Relaxed structures: Sc4Ru3Co

One point defect at a time was put into Sc4Ru3Co: Sc vacancy; C interstitial; H interstitial. The perfect cell has 32 atoms. Its lattice was held, and the atoms relaxed.

Sc4Ru3Co (I4/mmm), relaxed in PBEsol:
{"group": "I4/mmm", "cell": {"a": 4.449, "c": 12.575}, "sites": [["Co", "2a", 0, 0, 0], ["Ru", "2b", 0, 0, 0.5], ["Ru", "4e", 0, 0, 0.2489], ["Sc", "8g", 0, 0.5, 0.1246]]}

A neutral Sc vacancy in Sc4Ru3Co (I4/mmm), 32-atom cell, relaxed in r2SCAN:
31
Lattice="-4.4894 4.4894 0 -4.4894 -4.4894 0 0 -4.4894 12.6725" pbc="T T T"
Sc -4.489 -2.245 1.584
Sc -6.734 0 1.578
Sc -2.245 0 1.609
Sc -4.489 2.245 1.584
Ru -4.488 -4.489 3.17
Ru -6.734 -2.246 3.198
Ru -2.245 -2.244 3.198
Ru -4.491 0 3.17
Sc -4.489 -2.245 4.768
Sc -6.734 0 4.799
Sc -2.245 0 4.846
Sc -4.489 2.245 4.768
Ru -4.537 -4.489 6.384
Co -6.734 -2.247 6.36
Co -2.245 -2.243 6.36
Ru -4.442 0 6.384
Sc -4.489 -6.734 7.899
Sc -2.245 -4.489 7.921
Sc -4.489 -2.245 7.899
Ru -6.734 -2.335 9.404
Ru -2.245 -2.154 9.404
Ru -4.517 -4.489 9.501
Ru -4.462 0 9.501
Sc -4.489 -6.734 11.073
Sc -6.734 -4.489 11.062
Sc -2.245 -4.489 11.061
Sc -4.489 -2.245 11.073
Co -4.483 -4.489 12.658
Co -0.007 -4.489 12.658
Ru -6.734 -2.241 12.659
Ru -2.245 -2.248 12.659

A neutral Sc vacancy in Sc4Ru3Co (I4/mmm), 32-atom cell, relaxed in PBEsol:
31
Lattice="-4.4494 4.4494 0 -4.4494 -4.4494 0 0 -4.4494 12.5746" pbc="T T T"
Sc -4.449 -2.225 1.57
Sc -6.674 0 1.558
Sc -2.225 0 1.598
Sc -4.449 2.225 1.57
Ru -4.448 -4.449 3.157
Ru -6.674 -2.225 3.168
Ru -2.225 -2.225 3.168
Ru -4.451 0 3.157
Sc -4.449 -2.225 4.735
Sc -4.449 2.225 4.735
Sc -6.674 0 4.761
Sc -2.225 0 4.815
Ru -4.498 -4.449 6.339
Co -6.674 -2.238 6.324
Co -2.225 -2.211 6.324
Ru -4.401 0 6.339
Sc -4.449 -6.674 7.837
Sc -4.449 -2.225 7.837
Sc -2.225 -4.449 7.855
Ru -6.674 -2.299 9.343
Ru -2.225 -2.15 9.343
Ru -4.484 -4.449 9.404
Ru -4.415 0 9.404
Sc -4.449 -6.674 10.986
Sc -6.674 -4.449 10.967
Sc -2.225 -4.449 10.979
Sc -4.449 -2.225 10.986
Co -4.442 -4.449 12.557
Co -0.007 -4.449 12.557
Ru -6.674 -2.22 12.559
Ru -2.225 -2.229 12.559

A neutral C interstitial in Sc4Ru3Co (I4/mmm), 32-atom cell, relaxed in r2SCAN:
{"group": "I4mm", "cell": {"a": 6.349, "c": 25.345}, "sites": [["C", "2a", 0, 0, 0.8055], ["Co", "2a", 0, 0, 0.2466], ["Co", "2a", 0, 0, 0.7392], ["Co", "4b", 0, 0.5, 0.4984], ["Ru", "2a", 0, 0, 0.1224], ["Ru", "2a", 0, 0, 0.3732], ["Ru", "2a", 0, 0, 0.4986], ["Ru", "2a", 0, 0, 0.6235], ["Ru", "2a", 0, 0, 0.8772], ["Ru", "2a", 0, 0, 0.997], ["Ru", "4b", 0, 0.5, 0.1211], ["Ru", "4b", 0, 0.5, 0.2464], ["Ru", "4b", 0, 0.5, 0.3752], ["Sc", "8c", 0.2419, 0.2419, 0.3103], ["Sc", "8c", 0.2464, 0.2464, 0.4372], ["Sc", "8c", 0.2474, 0.2474, 0.1834], ["Sc", "8c", 0.2498, 0.2498, 0.0602]]}

A neutral C interstitial in Sc4Ru3Co (I4/mmm), 32-atom cell, relaxed in PBEsol:
{"group": "I4mm", "cell": {"a": 6.292, "c": 25.149}, "sites": [["C", "2a", 0, 0, 0.8054], ["Co", "2a", 0, 0, 0.2466], ["Co", "2a", 0, 0, 0.7385], ["Co", "4b", 0, 0.5, 0.4985], ["Ru", "2a", 0, 0, 0.1222], ["Ru", "2a", 0, 0, 0.3734], ["Ru", "2a", 0, 0, 0.4987], ["Ru", "2a", 0, 0, 0.6235], ["Ru", "2a", 0, 0, 0.8778], ["Ru", "2a", 0, 0, 0.9969], ["Ru", "4b", 0, 0.5, 0.1213], ["Ru", "4b", 0, 0.5, 0.2464], ["Ru", "4b", 0, 0.5, 0.375], ["Sc", "8c", 0.2422, 0.2422, 0.3102], ["Sc", "8c", 0.2462, 0.2462, 0.4373], ["Sc", "8c", 0.247, 0.247, 0.1835], ["Sc", "8c", 0.2499, 0.2499, 0.0601]]}

A neutral H interstitial in Sc4Ru3Co (I4/mmm), 32-atom cell, relaxed in r2SCAN:
{"group": "I4mm", "cell": {"a": 6.349, "c": 25.345}, "sites": [["Co", "2a", 0, 0, 0.2425], ["Co", "2a", 0, 0, 0.738], ["Co", "4b", 0, 0.5, 0.4928], ["H", "2a", 0, 0, 0.8014], ["Ru", "2a", 0, 0, 0.1179], ["Ru", "2a", 0, 0, 0.3667], ["Ru", "2a", 0, 0, 0.4928], ["Ru", "2a", 0, 0, 0.6189], ["Ru", "2a", 0, 0, 0.8705], ["Ru", "2a", 0, 0, 0.9923], ["Ru", "4b", 0, 0.5, 0.1164], ["Ru", "4b", 0, 0.5, 0.2422], ["Ru", "4b", 0, 0.5, 0.3684], ["Sc", "8c", 0.2478, 0.2478, 0.305], ["Sc", "8c", 0.2489, 0.2489, 0.1796], ["Sc", "8c", 0.2491, 0.2491, 0.4307], ["Sc", "8c", 0.25, 0.25, 0.055]]}

A neutral H interstitial in Sc4Ru3Co (I4/mmm), 32-atom cell, relaxed in PBEsol:
{"group": "I4mm", "cell": {"a": 6.292, "c": 25.149}, "sites": [["Co", "2a", 0, 0, 0.2425], ["Co", "2a", 0, 0, 0.7374], ["Co", "4b", 0, 0.5, 0.4929], ["H", "2a", 0, 0, 0.8015], ["Ru", "2a", 0, 0, 0.1178], ["Ru", "2a", 0, 0, 0.3669], ["Ru", "2a", 0, 0, 0.4928], ["Ru", "2a", 0, 0, 0.6187], ["Ru", "2a", 0, 0, 0.871], ["Ru", "2a", 0, 0, 0.9923], ["Ru", "4b", 0, 0.5, 0.1166], ["Ru", "4b", 0, 0.5, 0.2423], ["Ru", "4b", 0, 0.5, 0.3682], ["Sc", "8c", 0.2481, 0.2481, 0.3049], ["Sc", "8c", 0.2487, 0.2487, 0.1796], ["Sc", "8c", 0.2489, 0.2489, 0.4308], ["Sc", "8c", 0.25, 0.25, 0.0549]]}
